Crystal record: Ga2Ge2O7 (Fd-3m)

Ga2Ge2O7 was built from In2Ge2O7 (Fd-3m) by replacing In by Ga.

VASP relaxed the cell in PBE, with PBE PAW potentials (O, Ga_d, Ge_d), a 520 eV cutoff, Gaussian smearing of 0.02 eV. That geometry also served for the hybrid HSE06@PBE (GPAW). A copy was also relaxed with the machine-learned potential MACE-MPA-0.

Computing times, on virtual CPUs of a shared server
Method | k-points | One run
PBE (VASP) | 4×4×4 | not given
MS2 (GPAW) | 4×4×4 | 3.7 min on 4 CPUs
HSE06@PBE (GPAW) | 2×2×2 | 88 s on 4 CPUs
MACE-MPA-0 | n/a | 1 s on 1 CPU
One run is the wall time to compute the 22-atom cell from scratch, at fixed geometry with those k-points, plus any analysis of its bands, orbitals and charges, which differs between methods.

A machine-learned potential finds that this structure, once disturbed, distorts and gains at least 40 meV per atom.

Cubic, Fd-3m (No. 227, origin choice 1), with a = 9.584 Å
O 8a (0, 0, 0), 48f (0, 0, 0.289)
Ge 16d (0.125, 0.125, 0.625)
Ga 16c (0.125, 0.125, 0.125)

Ga has 8 O at 2.07 to 2.31 Å; Ge has 6 O at 1.88 Å.

Band gap (eV): PBE gives 0.79, HSE06@PBE gives 2.25
Formation energy (eV/atom): PBE gives −1.511, MACE-MPA-0 gives −1.680
Volume per atom (Å³): PBE gives 10.00, MACE-MPA-0 gives 9.93
Bulk modulus (GPa): PBE gives 198, MACE-MPA-0 gives 178
Harmonic-mean electron mass (m_e): PBE gives 0.165
Harmonic-mean hole mass (m_e): PBE gives 1.60
Shear modulus (GPa): PBE gives 49, MACE-MPA-0 gives 45
Highest TO phonon at Γ (cm⁻¹): PBE gives 830, MACE-MPA-0 gives 814

In PBE the gap is indirect; the valence edge is mainly O p; the conduction edge is mainly Ga s and O s.

At 0 K, PBE finds it unstable, with imaginary vibration at the zone centre (down to 109i cm⁻¹).